Cu2TlAlOSe3 (P1)

This crystal was built from Cu2InAlSSe3 (P1) by replacing S by O, then replacing In by Tl.

How was it computed?
Structure relaxed by r2SCAN in our DFT code. Relaxed separately: the hybrid HSE06 (our DFT code) and PBEsol (our DFT code).

Computing times, on virtual CPUs of a shared AMD EPYC server
Method | k-points | One run
r2SCAN (our DFT code) | 6×6×5 | 2.7 min on 1 CPU
PBEsol (our DFT code) | 6×6×5 | 1.7 min on 1 CPU
r2SCAN+D3(BJ)-ATM (our DFT code) | 6×6×5 | 2.5 min on 1 CPU
r2SCANh (our DFT code) | 3×3×3 | 2.2 min on 1 CPU
HSE06 (our DFT code) | 3×3×3 | 93 s on 1 CPU
HSE06 (VASP) | 3×3×3 | not given
One run is the wall time to compute the 8-atom cell from scratch, at fixed geometry with those k-points, plus any analysis of its bands, orbitals and charges, which differs between methods. Semilocal runs correct the energies, forces and stresses of r2SCANh (our DFT code) and HSE06 (our DFT code) for a coarse k-mesh, and a single run's time leaves them out.

Spin-orbit coupling is left out of the properties listed below, though the crystal holds Tl. The HSE06 k-mesh is coarse, which can put its gap about 0.1 eV off.

Where are the atoms?
data_Cu2TlAlOSe3
_symmetry_space_group_name_H-M 'P1'
_symmetry_Int_Tables_number 1
_cell_length_a 5.465
_cell_length_b 5.467
_cell_length_c 6.649
_cell_angle_alpha 66.29
_cell_angle_beta 66.06
_cell_angle_gamma 89.95
loop_
_atom_site_label
_atom_site_fract_x
_atom_site_fract_y
_atom_site_fract_z
Al1 0.4487 0.5462 0.0154
O1 0.1781 0.6485 0.2005
Cu1 0.014 0.9745 0.0202
Cu2 0.2182 0.7511 0.4483
Se1 0.8831 0.8573 0.7581
Se2 0.3173 0.4072 0.7656
Se3 0.598 0.1369 0.2227
Tl1 0.7746 0.3123 0.4787

What does the calculation predict?
Property | r2SCAN | HSE06 | PBEsol
Band gap (eV) | 0.02 | 0.62 | 0.00
Formation energy (eV/atom) | −0.661 | −0.669 | −0.543
Volume per atom (Å³) | 20.39 | 20.53 | 19.99
Bulk modulus (GPa) | n/a | n/a | 68
Harmonic-mean electron mass (m_e) | n/a | 0.137 | n/a
Shear modulus (GPa) | n/a | n/a | 19

The r2SCAN gap is so narrow that the bands may be crossed or inverted.

What is known of its stability?
At 0 K, r2SCAN finds no imaginary vibration at the zone centre.